Relaxed structures: Fe5Al2Si

One point defect at a time was put into Fe5Al2Si: Si-on-Al antisite; Si-on-Fe antisite (14-fold site). The perfect cell has 32 atoms. Its lattice was held, and the atoms relaxed.

A neutral Si-on-Al antisite in Fe5Al2Si (Fmmm), 32-atom cell, spin-polarized, relaxed in PBEsol:
32
Lattice="-1.9643 1.9643 5.6121 7.854 -0.0031 0 -0.0031 7.854 0" pbc="T T T"
Fe 3.931 0.003 0.006
Si 5.886 1.965 0.036
Fe 7.848 3.92 0.006
Si 1.965 5.886 0.009
Fe 0.003 1.965 1.313
Fe 3.923 1.998 1.345
Fe 1.999 3.924 1.344
Fe 5.853 3.928 1.345
Fe -0.005 5.889 1.312
Fe 3.927 5.852 1.344
Fe 5.886 7.848 1.313
Fe 1.962 7.856 1.312
Al 1.953 1.953 2.812
Al 5.9 1.951 2.813
Al -0.001 3.927 2.802
Si 3.925 3.926 2.789
Al 1.951 5.9 2.809
Al 5.898 5.898 2.812
Al -0.003 7.854 2.8
Al 3.923 7.852 2.802
Fe 0 1.964 4.298
Fe 3.926 2.007 4.265
Fe 2.006 3.924 4.269
Fe 5.844 3.925 4.265
Fe 3.927 5.845 4.269
Fe -0.005 5.89 4.303
Fe 1.961 7.856 4.303
Fe 5.887 7.851 4.298
Fe 5.886 1.965 5.604
Si 0.003 3.931 5.602
Fe 1.965 5.886 5.593
Si 3.92 7.848 5.602

A neutral Si-on-Fe antisite (14-fold site) in Fe5Al2Si (Fmmm), 32-atom cell, spin-polarized, relaxed in PBEsol:
32
Lattice="-1.9643 1.9643 5.6121 7.854 -0.0031 0 -0.0031 7.854 0" pbc="T T T"
Fe 7.853 0.01 0.001
Si 1.959 1.96 0.012
Si 5.896 1.96 0
Fe 0.008 3.919 0.019
Fe 3.923 3.915 0.009
Fe -0.004 1.963 1.335
Fe 3.934 1.96 1.317
Fe 1.941 3.952 1.324
Fe 5.917 3.962 1.315
Si -0.017 5.894 1.252
Fe 3.93 5.889 1.324
Fe 1.934 7.817 1.312
Fe 5.913 7.818 1.307
Al 1.967 1.965 2.804
Al 5.886 1.964 2.819
Al -0.003 3.891 2.846
Al 3.93 3.924 2.797
Al 2.004 5.883 2.85
Al -0.017 7.891 2.833
Al 3.932 7.854 2.782
Al 5.843 5.889 2.871
Fe 1.952 7.851 4.23
Fe 0.008 1.967 4.305
Fe 3.917 1.968 4.28
Fe 1.959 3.928 4.296
Fe 5.894 3.931 4.297
Fe 0.008 5.884 4.3
Fe 3.917 5.884 4.311
Fe 5.89 7.85 4.354
Si 0.115 7.851 5.548
Si 3.8 7.857 5.526
Fe 1.963 1.973 5.608
